Crystal record: Ga2Al4N3P3 (P3m1)

The starting structure is that of AlN (P6_3mc), with 1/3 of the Al replaced by Ga and 1/2 of the N replaced by P in one ordered arrangement.

We optimised the atoms and lattice with plane-wave r2SCAN in our DFT code, keeping the symmetry. For comparison we relaxed it with PBEsol (our DFT code) and the machine-learned potential PET-MAD-S 1.6.

Computing times, on virtual CPUs of a shared AMD EPYC server
Method | k-points | One run
r2SCAN (our DFT code) | 10×10×2 | 54 s on 1 CPU
r2SCAN (VASP) | 10×10×2 | not given
PBEsol (our DFT code) | 10×10×2 | 42 s on 1 CPU
r2SCAN+SOC (our DFT code) | 10×10×2 | 1.7 min on 1 CPU
HSE06 (our DFT code) | 10×10×2 | 67 s on 4 CPUs
HSEsol (our DFT code) | 10×10×2 | 85 s on 4 CPUs
PET-MAD-S 1.6 | n/a | under 1 s on 1 CPU
One run is the wall time to compute the 12-atom cell from scratch, at fixed geometry with those k-points, plus any analysis of its bands, orbitals and charges, which differs between methods.

The formation energy's elemental references include orthorhombic P. The hardness isn't simulated, but is estimated as 0.151 times the shear modulus, by Teter's empirical rule. In tests on known covalent crystals, that was typically within 20% of the measured hardness, and at times 50% off. It leaves out the hardening of real samples by alloying, dopants and other defects.

Method | Formation energy (eV/atom) | Volume per atom (Å³) | Bulk modulus (GPa) | Vickers hardness estimate (GPa)
r2SCAN | −0.697 | 15.14 | n/a | n/a
PBEsol | −0.588 | 15.08 | 115 | 8.5
PET-MAD-S 1.6 | −0.716 | 15.05 | 122 | 10.0

It has no band gap in r2SCAN. It has none in HSEsol either. GAM in the program VASP disagrees on the formation energy, giving −0.063 eV/atom.

At 0 K, PBEsol finds no imaginary vibration at the zone centre.

Trigonal, P3m1 (No. 156), with a = 3.502 Å, c = 17.108 Å
N 1c (2/3, 1/3, 0.3215), 1c (2/3, 1/3, 0.5954), 1b (1/3, 2/3, 0.4581)
Al 1c (2/3, 1/3, 0.2110), 1b (1/3, 2/3, 0.3495), 1c (2/3, 1/3, 0.4858), 1b (1/3, 2/3, 0.0148)
P 1b (1/3, 2/3, 0.1526), 1c (2/3, 1/3, 0.9576), 1b (1/3, 2/3, 0.7652)
Ga 1b (1/3, 2/3, 0.6272), 1c (2/3, 1/3, 0.8213)